Crystal record: MgScCu2 (P63/mmc)

MgScCu2 was modelled from MgLaCu2 (P63/mmc) by replacing La by Sc.

Our DFT code relaxed the cell in r2SCAN, with our DFT code's soft PAW datasets, plane waves to 500 eV, Gaussian smearing of 0.1 eV. A copy was also relaxed with PBEsol (our DFT code).

Computing times, on virtual CPUs of a shared AMD EPYC server
Method | k-points | One run
r2SCAN (our DFT code) | 9×9×4 | 44 s on 1 CPU
PBEsol (our DFT code) | 9×9×4 | 21 s on 1 CPU
MS-B86bl (VASP) | 9×9×4 | not given
HSE06 (our DFT code) | 7×7×3 | 47 s on 4 CPUs
HISS (our DFT code) | 7×7×3 | 47 s on 4 CPUs
One run is the wall time to compute the 8-atom cell from scratch, at fixed geometry with those k-points, plus any analysis of its bands, orbitals and charges, which differs between methods.

The resistivity is only the part that phonons cause in a perfect, ordered crystal, by the Boltzmann equation with harmonic phonons and no thermal expansion. In tests, half of 74 compounds measured 1.1 to 2 times r2SCAN's value, or 1.2 to 2.1 times PBEsol's, in part from their defects. A quarter measured more, carbides often several times as much, and a few about a third less than was computed. The mean over directions is the inverse of the mean conductivity, and is near a polycrystal's value.

The crystal is hexagonal (P63/mmc). Its primitive cell in JSON:
{"lattice_angstrom": [[4.4056, 0.0, 0.0], [-2.2028, 3.8154, 0.0], [0.0, 0.0, 7.8702]], "species": ["Mg", "Mg", "Cu", "Cu", "Cu", "Cu", "Sc", "Sc"], "fractional": [[0.0, 0.0, 0.0], [0.0, 0.0, 0.5], [0.3333, 0.6667, 0.5908], [0.6667, 0.3333, 0.4092], [0.6667, 0.3333, 0.0908], [0.3333, 0.6667, 0.9092], [0.3333, 0.6667, 0.25], [0.6667, 0.3333, 0.75]]}

At 0 K, r2SCAN finds no imaginary vibration in a supercell of 256 atoms.

Formation energy (eV/atom): r2SCAN gives −0.192, PBEsol gives −0.185
Volume per atom (Å³): r2SCAN gives 16.54, PBEsol gives 16.24
Resistivity from phonons at 300 K (mean over directions), in μΩ cm: r2SCAN gives 20.7, PBEsol gives 19.8
Bulk modulus (GPa): PBEsol gives 88

It has no band gap in r2SCAN, and the states at the Fermi level are mainly Sc d and Cu p. It has none in HSE06 or HISS either.